Relaxed structures: CSi5

Biaxial strain was applied to CSi5 in the (0001) plane. Positive strain is tensile. The atoms and the rest of the lattice relaxed, so that the only stress is the imposed one.

CSi5 (P-6m2), -0.5% biaxial strain in the (0001) plane, relaxed in r2SCAN (VASP):
{"group": "P-6m2", "cell": {"a": 3.558, "c": 18.1}, "sites": [["C", "2g", 0, 0, 0.2768], ["Si", "2g", 0, 0, 0.0647], ["Si", "2g", 0, 0, 0.3831], ["Si", "2h", "1/3", "2/3", 0.1159], ["Si", "2h", "1/3", "2/3", 0.2458], ["Si", "2h", "1/3", "2/3", 0.4358]]}

CSi5 (P-6m2), -0.5% biaxial strain in the (0001) plane, relaxed in PBEsol (VASP):
{"group": "P-6m2", "cell": {"a": 3.537, "c": 18.134}, "sites": [["C", "2g", 0, 0, 0.2763], ["Si", "2g", 0, 0, 0.0643], ["Si", "2g", 0, 0, 0.382], ["Si", "2h", "1/3", "2/3", 0.1174], ["Si", "2h", "1/3", "2/3", 0.2472], ["Si", "2h", "1/3", "2/3", 0.4361]]}

CSi5 (P-6m2), +0.5% biaxial strain in the (0001) plane, relaxed in r2SCAN (VASP):
{"group": "P-6m2", "cell": {"a": 3.594, "c": 18.044}, "sites": [["C", "2g", 0, 0, 0.2767], ["Si", "2g", 0, 0, 0.065], ["Si", "2g", 0, 0, 0.3836], ["Si", "2h", "1/3", "2/3", 0.1152], ["Si", "2h", "1/3", "2/3", 0.2456], ["Si", "2h", "1/3", "2/3", 0.4354]]}

CSi5 (P-6m2), +0.5% biaxial strain in the (0001) plane, relaxed in PBEsol (VASP):
{"group": "P-6m2", "cell": {"a": 3.573, "c": 18.064}, "sites": [["C", "2g", 0, 0, 0.2762], ["Si", "2g", 0, 0, 0.0647], ["Si", "2g", 0, 0, 0.3824], ["Si", "2h", "1/3", "2/3", 0.1166], ["Si", "2h", "1/3", "2/3", 0.2468], ["Si", "2h", "1/3", "2/3", 0.4357]]}

CSi5 (P-6m2), +1% biaxial strain in the (0001) plane, relaxed in r2SCAN (VASP):
{"group": "P-6m2", "cell": {"a": 3.612, "c": 18.018}, "sites": [["C", "2g", 0, 0, 0.2767], ["Si", "2g", 0, 0, 0.0652], ["Si", "2g", 0, 0, 0.3837], ["Si", "2h", "1/3", "2/3", 0.1148], ["Si", "2h", "1/3", "2/3", 0.2455], ["Si", "2h", "1/3", "2/3", 0.4353]]}

CSi5 (P-6m2), +1% biaxial strain in the (0001) plane, relaxed in PBEsol (VASP):
{"group": "P-6m2", "cell": {"a": 3.591, "c": 18.032}, "sites": [["C", "2g", 0, 0, 0.2762], ["Si", "2g", 0, 0, 0.0649], ["Si", "2g", 0, 0, 0.3826], ["Si", "2h", "1/3", "2/3", 0.1162], ["Si", "2h", "1/3", "2/3", 0.2467], ["Si", "2h", "1/3", "2/3", 0.4355]]}

CSi5 (P-6m2), +1% biaxial strain in the (0001) plane, other dimensions held, relaxed in r2SCAN (VASP):
{"group": "P-6m2", "cell": {"a": 3.612, "c": 18.071}, "sites": [["C", "2g", 0, 0, 0.2769], ["Si", "2g", 0, 0, 0.0651], ["Si", "2g", 0, 0, 0.3837], ["Si", "2h", "1/3", "2/3", 0.1149], ["Si", "2h", "1/3", "2/3", 0.2455], ["Si", "2h", "1/3", "2/3", 0.4353]]}

CSi5 (P-6m2), +1% biaxial strain in the (0001) plane, other dimensions held, relaxed in PBEsol (VASP):
{"group": "P-6m2", "cell": {"a": 3.591, "c": 18.098}, "sites": [["C", "2g", 0, 0, 0.2764], ["Si", "2g", 0, 0, 0.0648], ["Si", "2g", 0, 0, 0.3826], ["Si", "2h", "1/3", "2/3", 0.1163], ["Si", "2h", "1/3", "2/3", 0.2467], ["Si", "2h", "1/3", "2/3", 0.4356]]}
